Tetragonal Li2TlI3 from first principles

The starting structure is a calculated one, made by putting other elements into a structure from the Materials Project or the Crystallography Open Database and relaxing it with the learned potential PET-OMat.

How was it computed?
We optimised the atoms and lattice with plane-wave r2SCAN in our DFT code, keeping the symmetry. We then ran the hybrid HSE06 (our DFT code) on the result. For comparison we relaxed it with PBEsol (our DFT code).

Computing times, on virtual CPUs of a shared AMD EPYC server
Method | k-points | One run
r2SCAN (our DFT code) | 6×6×2 | 26 s on 1 CPU
PBEsol (our DFT code) | 6×6×2 | 17 s on 1 CPU
SCAN (GPAW) | 6×6×2 | not given
TASK (GPAW) | 6×6×2 | not given
PBE0 (PySCF) | 3×3×1 | not given
HSE06 (our DFT code) | 3×3×1 | 26 s on 1 CPU
One run is the wall time to compute the 6-atom cell from scratch, at fixed geometry with those k-points, plus any analysis of its bands, orbitals and charges, which differs between methods.

Spin-orbit coupling is left out of the properties listed below, though the crystal holds I and Tl. The formation energy's elemental references include the I2 molecule.

What does the calculation predict?
Property | Method and value
Band gap (eV) | r2SCAN gives 3.30, HSE06 gives 3.72, PBEsol gives 2.68
Formation energy (eV/atom) | r2SCAN gives −1.278, PBEsol gives −1.140
Volume per atom (Å³) | r2SCAN gives 34.67, PBEsol gives 32.86
Bulk modulus (GPa) | PBEsol gives 18
Harmonic-mean electron mass (m_e) | r2SCAN gives 0.480, PBEsol gives 0.438
Harmonic-mean hole mass (m_e) | PBEsol gives 0.82

In r2SCAN the gap is indirect; the valence edge is mainly I p; the conduction edge is mainly Tl p.

What is known of its stability?
At 0 K, r2SCAN finds a vibration that is very soft or unstable, though local-orbital LDA in the program SIESTA finds no imaginary vibration at the zone centre.

Where are the atoms?
Tetragonal, P-4m2 (No. 115), with a = 4.367 Å, c = 10.907 Å
Li 2g (0, 1/2, 0.3470)
I 1d (0, 0, 1/2), 2f (1/2, 1/2, 0.1887)
Tl 1a (0, 0, 0)

Li has 4 I at 2.75 to 2.78 Å; Tl has 8 I at 3.71 Å.